Relaxed structures: NbWSe2Te2

The amount of As in NbWSe2Te2 was varied, by putting it in place of one Se atom (next to 3 Nb) in cells of 24 and 12 atoms. In each cell the atoms and the lattice relaxed.

As substituting for Se (next to 3 Nb) in NbWSe2Te2 (P3m1), 12.5% As, relaxed in rev-vdW-DF2 (VASP):
{"group": "P3m1", "cell": {"a": 6.971, "c": 13.43}, "sites": [["As", "1a", 0, 0, 0.8822], ["Nb", "1c", "2/3", "1/3", 0.7601], ["Nb", "3d", 0.163, 0.326, 0.7607], ["Se", "1c", "2/3", "1/3", 0.3735], ["Se", "3d", 0.0003, 0.5002, 0.881], ["Se", "3d", 0.1668, 0.3336, 0.3735], ["Te", "1a", 0, 0, 0.6129], ["Te", "1c", "2/3", "1/3", 0.1158], ["Te", "3d", 0.0003, 0.5001, 0.6153], ["Te", "3d", 0.1664, 0.3327, 0.1158], ["W", "1a", 0, 0, 0.2544], ["W", "3d", 0.5001, 0.0001, 0.2541]]}

As substituting for Se (next to 3 Nb) in NbWSe2Te2 (P3m1), 25% As, relaxed in rev-vdW-DF2 (VASP) (doubtful):
12
Lattice="3.0131 1.7396 0 -3.0131 1.7396 0 0 0 26.9264" pbc="T T T"
Te 0 0 1.545
W 1.004 1.74 3.405
Se 0 0 5.011
Te 1.004 1.74 8.279
Nb 0 0 10.278
As 1.004 1.74 11.889
Te 0 0 15.031
W 1.004 1.74 16.894
Se 0 0 18.499
Te 1.004 1.74 21.736
Nb 0 0 23.678
Se 1.004 1.74 25.313
